Pt2AuZn7 (P3m1)

The starting structure is a calculated one from the Alexandria database (agm003513472).

We optimised the atoms and lattice with plane-wave r2SCAN in our DFT code, keeping the symmetry. For comparison we relaxed it with PBEsol (our DFT code) and the machine-learned potential SevenNet-0.

Computing times, on virtual CPUs of a shared AMD EPYC server
Method | k-points | One run
r2SCAN (our DFT code) | 8×8×3 | 58 s on 1 CPU
r2SCAN (VASP) | 8×8×3 | not given
PBEsol (our DFT code) | 8×8×3 | 32 s on 1 CPU
r2SCAN+D3(BJ)-ATM+SOC (our DFT code) | 8×8×3 | 65 s on 2 CPUs
HSE06 (our DFT code) | 8×8×3 | 67 s on 6 CPUs
SevenNet-0 | n/a | under 1 s on 1 CPU
One run is the wall time to compute the 10-atom cell from scratch, at fixed geometry with those k-points, plus any analysis of its bands, orbitals and charges, which differs between methods.

The density of states is a broadened average over interpolated bands, and can be 20% or more from the value at the Fermi level itself.

The crystal is trigonal, P3m1 (No. 156), with a = 4.285 Å, c = 10.226 Å. Its sites are Zn 1a (0, 0, 0.2414), 1a (0, 0, 0.4926), 1a (0, 0, 0.7567), 1c (2/3, 1/3, 0.0856), 1c (2/3, 1/3, 0.5977), 1b (1/3, 2/3, 0.3765), 1b (1/3, 2/3, 0.9264); Pt 1a (0, 0, 0.9994), 1c (2/3, 1/3, 0.3444); Au 1b (1/3, 2/3, 0.6627).

Property | Method and value
Formation energy (eV/atom) | r2SCAN gives −0.306, PBEsol gives −0.243, SevenNet-0 gives −0.303
Volume per atom (Å³) | r2SCAN gives 16.26, PBEsol gives 16.04, SevenNet-0 gives 17.03
Bulk modulus (GPa) | PBEsol gives 120
Density of states at E_F (states/eV per atom) | r2SCAN gives 0.28, PBEsol gives 0.29
Shear modulus (GPa) | PBEsol gives 10
Highest phonon at Γ (cm⁻¹) | PBEsol gives 232, SevenNet-0 gives 203

It has no band gap in r2SCAN. It has none in HSE06 either.

At 0 K, PBEsol finds no imaginary vibration at the zone centre, though SevenNet-0 finds a vibration that is very soft or unstable.